Relaxed structures: Hf2ZrVN4

In Hf2ZrVN4, one Hf atom in 8 (site 2 of 2) was replaced by Sc, Ti or Ta. All runs used one cell of 32 atoms, in which the atoms and the lattice relaxed.

Hf2ZrVN4 (R3m), relaxed in PBEsol:
{"group": "R3m", "cell": {"a": 3.143, "c": 30.241}, "sites": [["Hf", "3a", 0, 0, 0.6249], ["Hf", "3a", 0, 0, 0.8704], ["N", "3a", 0, 0, 0.001], ["N", "3a", 0, 0, 0.2474], ["N", "3a", 0, 0, 0.4963], ["N", "3a", 0, 0, 0.7558], ["V", "3a", 0, 0, 0.1246], ["Zr", "3a", 0, 0, 0.3796]]}

Sc substituting for Hf (site 2 of 2) in Hf2ZrVN4 (R3m), 1 in 8, spin-polarized, relaxed in PBEsol (doubtful: the cells may differ in a second way, such as a distortion that only some of them made, so their differences needn't come from the stated change):
{"group": "R3m", "cell": {"a": 6.273, "c": 30.304}, "sites": [["Hf", "3a", 0, 0, 0.3747], ["Hf", "9b", 0.1667, 0.3334, 0.4633], ["Hf", "9b", 0.1677, 0.3354, 0.7087], ["N", "3a", 0, 0, 0.2471], ["N", "3a", 0, 0, 0.5045], ["N", "3a", 0, 0, 0.7526], ["N", "3a", 0, 0, 0.9993], ["N", "9b", 0.0017, 0.5008, 0.2433], ["N", "9b", 0.1674, 0.3347, 0.8365], ["N", "9b", 0.168, 0.3361, 0.3325], ["N", "9b", 0.1688, 0.3376, 0.0858], ["Sc", "3a", 0, 0, 0.1279], ["V", "3a", 0, 0, 0.8787], ["V", "9b", 0.0293, 0.5147, 0.8739], ["Zr", "3a", 0, 0, 0.6186], ["Zr", "9b", 0.0039, 0.502, 0.6215]]}

Ti substituting for Hf (site 2 of 2) in Hf2ZrVN4 (R3m), 1 in 8, relaxed in PBEsol (doubtful: the cells may differ in a second way, such as a distortion that only some of them made, so their differences needn't come from the stated change):
{"group": "R3m", "cell": {"a": 6.262, "c": 30.216}, "sites": [["Hf", "3a", 0, 0, 0.6252], ["Hf", "9b", 0.004, 0.502, 0.6241], ["Hf", "9b", 0.1668, 0.3336, 0.2035], ["N", "3a", 0, 0, 0.0002], ["N", "3a", 0, 0, 0.2473], ["N", "3a", 0, 0, 0.4956], ["N", "3a", 0, 0, 0.7533], ["N", "9b", 0.0013, 0.5007, 0.2469], ["N", "9b", 0.0025, 0.5012, 0.4974], ["N", "9b", 0.0036, 0.5018, 0.0004], ["N", "9b", 0.1667, 0.3334, 0.0905], ["Ti", "3a", 0, 0, 0.871], ["V", "3a", 0, 0, 0.119], ["V", "9b", 0.1846, 0.3692, 0.4611], ["Zr", "3a", 0, 0, 0.3819], ["Zr", "9b", 0.1691, 0.3383, 0.7116]]}

Ta substituting for Hf (site 2 of 2) in Hf2ZrVN4 (R3m), 1 in 8, relaxed in PBEsol (doubtful: the cells may differ in a second way, such as a distortion that only some of them made, so their differences needn't come from the stated change):
{"group": "R3m", "cell": {"a": 6.276, "c": 30.28}, "sites": [["Hf", "3a", 0, 0, 0.3746], ["Hf", "9b", 0.0003, 0.5001, 0.1297], ["Hf", "9b", 0.1683, 0.3367, 0.7089], ["N", "3a", 0, 0, 0.2465], ["N", "3a", 0, 0, 0.5042], ["N", "3a", 0, 0, 0.7525], ["N", "3a", 0, 0, 0.9999], ["N", "9b", 0.0056, 0.5028, 0.5033], ["N", "9b", 0.1667, 0.3335, 0.5762], ["N", "9b", 0.1681, 0.3363, 0.0862], ["N", "9b", 0.1688, 0.3376, 0.3328], ["Ta", "3a", 0, 0, 0.1294], ["V", "3a", 0, 0, 0.8825], ["V", "9b", 0.0366, 0.5183, 0.8717], ["Zr", "3a", 0, 0, 0.6181], ["Zr", "9b", 0.0048, 0.5024, 0.6219]]}
